Relaxed structures: TiNiGe2

Films of TiNiGe2 with (100) faces were cut to different thicknesses. Each has the bulk's composition, and bare surfaces. Indices refer to the conventional cell of the ordered crystal (Pmn21). The in-plane lattice was held at the bulk's, and all atoms relaxed.

The (100) surface of TiNiGe2 (Pmn21), 7.7 Å film, relaxed in PBEsol (GPAW):
16
Lattice="5.7626 0 0 0 5.1313 0 0 0 18.8086" pbc="T T F"
Ge 4.213 3.173 6.323
Ge 0.792 4.584 6.318
Ti 3.469 0.554 6.732
Ni 0.593 2.028 6.701
Ti 2.369 3.328 8.341
Ni 5.164 4.333 8.417
Ge 1.655 0.797 8.457
Ge 4.872 1.729 8.488
Ge 0.891 4.295 10.32
Ni 0.598 1.767 10.392
Ge 4.107 3.363 10.352
Ti 3.393 0.762 10.467
Ti 2.293 3.12 12.077
Ni 5.17 4.594 12.108
Ge 1.55 0.607 12.485
Ge 4.971 2.018 12.491
